Relaxed structures: Ti2CuAl4

Films of Ti2CuAl4 with (11-20) faces were cut to different thicknesses. Each has the bulk's composition, and bare surfaces. The in-plane lattice was held at the bulk's, and all atoms relaxed.

Ti2CuAl4 (R3m), relaxed in PBEsol:
{"group": "R3m", "cell": {"a": 2.817, "c": 47.281}, "sites": [["Al", "3a", 0, 0, 0.2857], ["Al", "3a", 0, 0, 0.4326], ["Al", "3a", 0, 0, 0.5693], ["Al", "3a", 0, 0, 0.7161], ["Cu", "3a", 0, 0, 0.1413], ["Ti", "3a", 0, 0, 0.001], ["Ti", "3a", 0, 0, 0.8541]]}

The (11-20) surface of Ti2CuAl4 (R3m), 4.2 Å film, relaxed in r2SCAN (doubtful: the cells may differ in a second way, such as a distortion that only some of them made, so their differences needn't come from the stated change):
21
Lattice="15.8866 0.0001 0 -0.5028 4.8691 0 0 0 15.8181" pbc="T T F"
Al 4.64 0.294 6.497
Al 2.115 1.057 6.484
Al 13.113 3.756 6.492
Al 10.637 4.661 6.464
Ti 15.571 2.394 6.59
Ti 6.687 3.902 6.581
Cu 9.021 1.003 6.706
Al 13.356 1.253 7.909
Ti 6.755 1.4 7.909
Al 10.962 2.265 7.909
Al 4.399 2.69 7.909
Cu 8.824 3.423 7.909
Al 1.921 3.563 7.909
Ti 15.325 4.833 7.909
Cu 9.021 1.003 9.112
Ti 15.571 2.394 9.229
Ti 6.687 3.902 9.238
Al 4.64 0.294 9.322
Al 2.115 1.057 9.334
Al 13.113 3.756 9.326
Al 10.637 4.661 9.354

The (11-20) surface of Ti2CuAl4 (R3m), 4.2 Å film, relaxed in PBEsol (doubtful: the cells may differ in a second way, such as a distortion that only some of them made, so their differences needn't come from the stated change):
21
Lattice="15.8431 0.0009 0 -0.5011 4.8533 0 0 0 15.8181" pbc="T T F"
Al 4.641 0.305 6.492
Al 2.103 1.046 6.477
Al 13.085 3.753 6.484
Al 10.593 4.631 6.45
Ti 15.53 2.391 6.613
Ti 6.668 3.887 6.597
Cu 8.994 1.003 6.709
Al 13.327 1.253 7.909
Ti 6.741 1.4 7.909
Al 10.929 2.248 7.909
Al 4.394 2.693 7.909
Cu 8.796 3.406 7.909
Al 1.911 3.544 7.909
Ti 15.284 4.821 7.909
Cu 8.994 1.003 9.109
Ti 15.53 2.391 9.205
Ti 6.668 3.887 9.221
Al 4.641 0.305 9.326
Al 2.103 1.046 9.341
Al 13.085 3.753 9.334
Al 10.593 4.631 9.368

The (11-20) surface of Ti2CuAl4 (R3m), 5.6 Å film, relaxed in r2SCAN:
28
Lattice="15.8866 0.0001 0 -0.5028 4.8691 0 0 0 17.2272" pbc="T T F"
Ti 15.576 2.426 6.526
Ti 6.671 3.238 6.534
Al 13.121 3.974 6.52
Al 11.141 0.356 6.57
Al 2.159 0.945 6.561
Al 4.163 4.569 6.599
Cu 8.943 1.624 6.942
Al 4.395 2.098 7.809
Al 10.926 2.805 7.836
Cu 8.758 4.091 7.757
Al 13.365 1.472 7.872
Al 1.92 3.415 7.851
Ti 15.839 0.003 7.978
Ti 6.849 0.635 8.056
Ti 15.587 2.437 9.25
Ti 6.597 3.07 9.171
Al 11.178 0.37 9.391
Al 2.171 0.98 9.376
Al 13.114 3.906 9.356
Al 4.144 4.533 9.418
Cu 9.009 1.657 9.47
Cu 8.692 4.058 10.285
Al 4.415 2.134 10.628
Ti 6.922 0.803 10.693
Al 13.372 1.539 10.707
Al 10.89 2.79 10.657
Al 1.908 3.38 10.666
Ti 15.324 4.861 10.702

The (11-20) surface of Ti2CuAl4 (R3m), 5.6 Å film, relaxed in PBEsol:
28
Lattice="15.8431 0.0009 0 -0.5011 4.8533 0 0 0 17.2272" pbc="T T F"
Al 11.095 0.376 6.548
Al 2.155 0.938 6.533
Al 13.087 3.976 6.5
Ti 15.53 2.419 6.572
Ti 6.661 3.204 6.577
Al 4.155 4.54 6.564
Cu 8.911 1.639 6.962
Al 4.39 2.073 7.812
Al 10.896 2.816 7.835
Cu 8.733 4.096 7.762
Al 13.332 1.474 7.881
Al 1.912 3.401 7.855
Ti 15.796 0.011 7.961
Ti 6.834 0.592 8.053
Ti 6.583 3.019 9.174
Ti 15.545 2.438 9.267
Al 13.082 3.901 9.346
Al 11.146 0.389 9.392
Al 2.163 0.974 9.372
Al 4.14 4.5 9.416
Cu 8.983 1.669 9.465
Cu 8.66 4.065 10.265
Ti 6.912 0.777 10.65
Al 13.338 1.55 10.727
Al 4.406 2.113 10.664
Al 10.844 2.803 10.679
Al 1.905 3.365 10.695
Ti 15.28 4.845 10.655

The (11-20) surface of Ti2CuAl4 (R3m), 7.0 Å film, relaxed in r2SCAN:
35
Lattice="15.8866 0.0001 0 -0.5028 4.8691 0 0 0 18.6363" pbc="T T F"
Ti 15.57 2.417 6.518
Al 11.11 0.282 6.584
Al 2.166 0.983 6.56
Ti 6.745 3.33 6.616
Al 13.113 3.885 6.56
Al 4.145 4.653 6.56
Cu 8.951 1.557 6.853
Al 13.386 1.401 7.898
Al 4.426 2.157 7.889
Al 10.917 2.741 7.874
Al 1.903 3.448 7.885
Ti 15.324 4.859 7.926
Ti 6.813 0.716 7.982
Cu 8.756 4.076 7.961
Al 11.141 0.345 9.318
Al 2.134 1.028 9.318
Cu 8.994 1.78 9.318
Ti 15.591 2.424 9.318
Ti 6.629 3.141 9.318
Al 13.156 3.807 9.318
Al 4.137 4.546 9.318
Ti 6.813 0.716 10.655
Al 13.386 1.401 10.738
Al 4.426 2.157 10.747
Cu 8.756 4.076 10.675
Ti 15.324 4.859 10.71
Al 10.917 2.741 10.763
Al 1.903 3.448 10.751
Cu 8.951 1.557 11.784
Ti 6.745 3.33 12.02
Al 11.11 0.282 12.052
Al 2.166 0.983 12.077
Ti 15.57 2.417 12.118
Al 13.113 3.885 12.077
Al 4.145 4.653 12.076

The (11-20) surface of Ti2CuAl4 (R3m), 7.0 Å film, relaxed in PBEsol:
35
Lattice="15.8431 0.0009 0 -0.5011 4.8533 0 0 0 18.6363" pbc="T T F"
Al 2.155 0.973 6.542
Al 13.078 3.879 6.54
Al 4.153 4.621 6.542
Al 11.065 0.309 6.558
Ti 15.524 2.399 6.579
Ti 6.742 3.275 6.674
Cu 8.92 1.578 6.867
Al 13.347 1.391 7.904
Al 4.418 2.134 7.879
Al 10.879 2.76 7.868
Al 1.905 3.431 7.88
Ti 15.28 4.834 7.921
Ti 6.795 0.697 7.997
Cu 8.728 4.104 7.984
Al 11.111 0.377 9.318
Al 2.125 1.011 9.318
Cu 8.96 1.806 9.318
Ti 15.556 2.411 9.318
Ti 6.609 3.122 9.318
Al 13.127 3.791 9.318
Al 4.125 4.517 9.318
Ti 6.795 0.697 10.639
Al 13.347 1.391 10.732
Cu 8.728 4.104 10.652
Ti 15.28 4.834 10.715
Al 4.418 2.134 10.757
Al 10.879 2.76 10.769
Al 1.905 3.431 10.756
Cu 8.92 1.578 11.769
Ti 6.742 3.275 11.963
Al 11.065 0.309 12.079
Al 2.155 0.973 12.094
Ti 15.524 2.399 12.058
Al 13.078 3.879 12.097
Al 4.153 4.621 12.094
